Relaxed structures: MoCu2Al6

One point defect at a time was put into MoCu2Al6: Mo-on-Al antisite (4-fold site); Cu-on-Mo antisite. The perfect cell has 36 atoms. Its lattice was held, and the atoms relaxed.

A neutral Mo-on-Al antisite (4-fold site) in MoCu2Al6 (P-3m1), 36-atom cell, relaxed in r2SCAN (VASP) (doubtful: the cell's symmetry or starting geometry may have kept it from a lower structure):
{"group": "P3m1", "cell": {"a": 7.908, "c": 10.938}, "sites": [["Al", "1a", 0, 0, 0.0872], ["Al", "1a", 0, 0, 0.6609], ["Al", "1b", "1/3", "2/3", 0.4217], ["Al", "1c", "2/3", "1/3", 0.232], ["Al", "1c", "2/3", "1/3", 0.7464], ["Al", "3d", 0.0095, 0.5047, 0.0738], ["Al", "3d", 0.0244, 0.5122, 0.5956], ["Al", "3d", 0.1716, 0.3432, 0.2572], ["Al", "3d", 0.1747, 0.3494, 0.754], ["Al", "3d", 0.3416, 0.1708, 0.921], ["Al", "3d", 0.3508, 0.1754, 0.3718], ["Cu", "1a", 0, 0, 0.8679], ["Cu", "1b", "1/3", "2/3", 0.1607], ["Cu", "3d", 0.3342, 0.1671, 0.1493], ["Cu", "3d", 0.5011, 0.0022, 0.8413], ["Mo", "1b", "1/3", "2/3", 0.922], ["Mo", "1c", "2/3", "1/3", 0.4971], ["Mo", "3d", 0.1321, 0.2643, 0.5041]]}

A neutral Mo-on-Al antisite (4-fold site) in MoCu2Al6 (P-3m1), 36-atom cell, relaxed in PBEsol (VASP) (doubtful: the cell's symmetry or starting geometry may have kept it from a lower structure):
{"group": "P3m1", "cell": {"a": 7.905, "c": 10.902}, "sites": [["Al", "1a", 0, 0, 0.0893], ["Al", "1a", 0, 0, 0.6627], ["Al", "1b", "1/3", "2/3", 0.4199], ["Al", "1c", "2/3", "1/3", 0.2324], ["Al", "1c", "2/3", "1/3", 0.7451], ["Al", "3d", 0.0116, 0.5058, 0.0734], ["Al", "3d", 0.0249, 0.5124, 0.592], ["Al", "3d", 0.1709, 0.3417, 0.2582], ["Al", "3d", 0.176, 0.3519, 0.7532], ["Al", "3d", 0.3417, 0.1708, 0.9211], ["Al", "3d", 0.3516, 0.1758, 0.3733], ["Cu", "1a", 0, 0, 0.8701], ["Cu", "1b", "1/3", "2/3", 0.1628], ["Cu", "3d", 0.3348, 0.1674, 0.1495], ["Cu", "3d", 0.5014, 0.0029, 0.8409], ["Mo", "1b", "1/3", "2/3", 0.9219], ["Mo", "1c", "2/3", "1/3", 0.4981], ["Mo", "3d", 0.1314, 0.2629, 0.5044]]}

A neutral Cu-on-Mo antisite in MoCu2Al6 (P-3m1), 36-atom cell, relaxed in r2SCAN (VASP):
{"group": "P-3m1", "cell": {"a": 7.908, "c": 10.938}, "sites": [["Al", "2c", 0, 0, 0.2417], ["Al", "2d", "1/3", "2/3", 0.082], ["Al", "2d", "1/3", "2/3", 0.6215], ["Al", "6i", 0.0003, 0.5002, 0.2469], ["Al", "6i", 0.1638, 0.3276, 0.3888], ["Al", "6i", 0.1674, 0.3349, 0.9248], ["Cu", "1b", 0, 0, 0.5], ["Cu", "2d", "1/3", "2/3", 0.8508], ["Cu", "6i", 0.1651, 0.3303, 0.1565], ["Mo", "3f", 0, 0.5, 0.5]]}

A neutral Cu-on-Mo antisite in MoCu2Al6 (P-3m1), 36-atom cell, relaxed in PBEsol (VASP):
{"group": "P-3m1", "cell": {"a": 7.905, "c": 10.902}, "sites": [["Al", "2c", 0, 0, 0.2428], ["Al", "2d", "1/3", "2/3", 0.0823], ["Al", "2d", "1/3", "2/3", 0.6197], ["Al", "6i", 0.0005, 0.5002, 0.2482], ["Al", "6i", 0.1636, 0.3272, 0.3909], ["Al", "6i", 0.1674, 0.3349, 0.9247], ["Cu", "1b", 0, 0, 0.5], ["Cu", "2d", "1/3", "2/3", 0.8505], ["Cu", "6i", 0.1651, 0.3302, 0.1572], ["Mo", "3f", 0, 0.5, 0.5]]}
